Crystal record: Ce2CuRh5B2 (I4/mmm)

Ce2CuRh5B2 was modelled from CeRh3B (Pm-3m) by replacing 16.7% of the Rh by Pt in an ordered pattern, then replacing Pt by Cu.

How was it computed?
The geometry is from PBEsol (VASP, 520 eV cutoff) under symmetry constraints. Values from the machine-learned potential MACE-MPA-0 follow a separate relaxation.

Computing times, on virtual CPUs of a shared AMD EPYC server
Method | k-points | One run
PBEsol (VASP) | 7×7×7 | not given
r2SCAN (GPAW) | 7×7×7 | 17 min on 8 CPUs
MACE-MPA-0 | n/a | under 1 s on 1 CPU
One run is the wall time to compute the 10-atom cell from scratch, at fixed geometry with those k-points, plus any analysis of its bands, orbitals and charges, which differs between methods.

A machine-learned potential finds that this structure, once disturbed, distorts and gains at least 25 meV per atom. The density of states is a broadened average over interpolated bands, and can be 20% or more from the value at the Fermi level itself. The spins were started parallel, and another order may lie lower.

Where are the atoms?
The crystal is tetragonal (I4/mmm). Its primitive cell in extended XYZ format, in Å:
10
Lattice="4.1564 0 4.1866 0 4.1866 4.1866 0 -4.1866 4.1866" pbc="T T T"
B 2.027 -2.093 6.28
B 2.129 2.093 6.28
Cu 0 2.093 2.093
Rh 0 -2.093 2.093
Rh 2.078 0 2.093
Rh 2.078 0 6.28
Rh 2.078 -2.093 4.187
Rh 2.078 2.093 4.187
Ce 0 0 0
Ce 0 0 4.187

What does the calculation predict?
Property | PBEsol | MACE-MPA-0
Formation energy (eV/atom) | −0.572 | −0.662
Spin moment per atom (μB) | 0.04 | n/a
Volume per atom (Å³) | 14.57 | 15.01
Bulk modulus (GPa) | n/a | 174
Density of states at E_F (states/eV per atom) | 1.66 | n/a

It has no band gap in PBEsol, and the states at the Fermi level are mainly Ce f. In GPAW, PBEsol gives a density of states at E_F of 2.00 states/eV per atom.

What is known of its stability?
At 0 K, MACE-MPA-0 finds a vibration that is very soft or unstable.